Relaxed structures: Au2Al

The outermost plane of Au on both faces of a (001) film of Au2Al was replaced by Cu, Zn or Ag. The film has 6 atoms in its cell. They relaxed, at the in-plane lattice that an earlier step gave it.

A (001) film of Au2Al, about 11 Å thick, relaxed in PBEsol (GPAW) (doubtful):
6
Lattice="2.9836 0 0 0 2.9836 0 0 0 21.9706" pbc="T T F"
Au 1.492 1.492 6.53
Al 0 0 8.131
Au 1.492 1.492 9.763
Au 0 1.492 12.208
Al 1.492 0 13.84
Au 0 1.492 15.44

A (001) film of Au2Al, about 11 Å thick, relaxed in optPBE-vdW (VASP):
6
Lattice="2.9836 0 0 0 2.9836 0 0 0 21.9706" pbc="T T F"
Au 1.492 1.492 6.38
Al 0 0 8.039
Au 1.492 1.492 9.717
Au 0 1.492 12.254
Al 1.492 0 13.931
Au 0 1.492 15.59

A (001) film of Au2Al, about 11 Å thick, relaxed in r2SCAN (GPAW):
6
Lattice="2.9836 0 0 0 2.9836 0 0 0 21.9706" pbc="T T F"
Au 1.492 1.492 6.479
Al 0 0 8.093
Au 1.492 1.492 9.74
Au 0 1.492 12.23
Al 1.492 0 13.878
Au 0 1.492 15.491

A (001) film of Au2Al, about 11 Å thick, with Cu for the outermost Au, relaxed in PBEsol (GPAW) (doubtful):
6
Lattice="2.9836 0 0 0 2.9836 0 0 0 21.8272" pbc="T T F"
Cu 1.492 1.492 6.698
Al 0 0 8.029
Au 1.492 1.492 9.692
Au 0 1.492 12.136
Al 1.492 0 13.799
Cu 0 1.492 15.129

A (001) film of Au2Al, about 11 Å thick, with Cu for the outermost Au, relaxed in optPBE-vdW (VASP):
6
Lattice="2.9836 0 0 0 2.9836 0 0 0 21.8272" pbc="T T F"
Cu 1.492 1.492 6.542
Al 0 0 7.931
Au 1.492 1.492 9.65
Au 0 1.492 12.177
Al 1.492 0 13.896
Cu 0 1.492 15.285

A (001) film of Au2Al, about 11 Å thick, with Cu for the outermost Au, relaxed in r2SCAN (GPAW):
6
Lattice="2.9836 0 0 0 2.9836 0 0 0 21.8272" pbc="T T F"
Cu 1.492 1.492 6.653
Al 0 0 7.987
Au 1.492 1.492 9.671
Au 0 1.492 12.157
Al 1.492 0 13.841
Cu 0 1.492 15.174

A (001) film of Au2Al, about 11 Å thick, with Zn for the outermost Au, relaxed in PBEsol (GPAW):
6
Lattice="2.9836 0 0 0 2.9836 0 0 0 21.8272" pbc="T T F"
Zn 1.492 1.492 6.358
Al 0 0 8.073
Au 1.492 1.492 9.692
Au 0 1.492 12.135
Al 1.492 0 13.754
Zn 0 1.492 15.469

A (001) film of Au2Al, about 11 Å thick, with Zn for the outermost Au, relaxed in optPBE-vdW (VASP):
6
Lattice="2.9836 0 0 0 2.9836 0 0 0 21.8272" pbc="T T F"
Zn 1.492 1.492 6.123
Al 0 0 7.965
Au 1.492 1.492 9.651
Au 0 1.492 12.176
Al 1.492 0 13.863
Zn 0 1.492 15.704

A (001) film of Au2Al, about 11 Å thick, with Zn for the outermost Au, relaxed in r2SCAN (GPAW):
6
Lattice="2.9836 0 0 0 2.9836 0 0 0 21.8272" pbc="T T F"
Zn 1.492 1.492 6.331
Al 0 0 8.034
Au 1.492 1.492 9.67
Au 0 1.492 12.157
Al 1.492 0 13.793
Zn 0 1.492 15.496

A (001) film of Au2Al, about 11 Å thick, with Ag for the outermost Au, relaxed in PBEsol (GPAW):
6
Lattice="2.9836 0 0 0 2.9836 0 0 0 21.8272" pbc="T T F"
Ag 1.492 1.492 6.412
Al 0 0 8.091
Au 1.492 1.492 9.69
Au 0 1.492 12.137
Al 1.492 0 13.736
Ag 0 1.492 15.415

A (001) film of Au2Al, about 11 Å thick, with Ag for the outermost Au, relaxed in optPBE-vdW (VASP):
6
Lattice="2.9836 0 0 0 2.9836 0 0 0 21.8272" pbc="T T F"
Ag 1.492 1.492 6.221
Al 0 0 8.001
Au 1.492 1.492 9.649
Au 0 1.492 12.179
Al 1.492 0 13.826
Ag 0 1.492 15.606

A (001) film of Au2Al, about 11 Å thick, with Ag for the outermost Au, relaxed in r2SCAN (GPAW):
6
Lattice="2.9836 0 0 0 2.9836 0 0 0 21.8272" pbc="T T F"
Ag 1.492 1.492 6.348
Al 0 0 8.06
Au 1.492 1.492 9.671
Au 0 1.492 12.157
Al 1.492 0 13.767
Ag 0 1.492 15.479
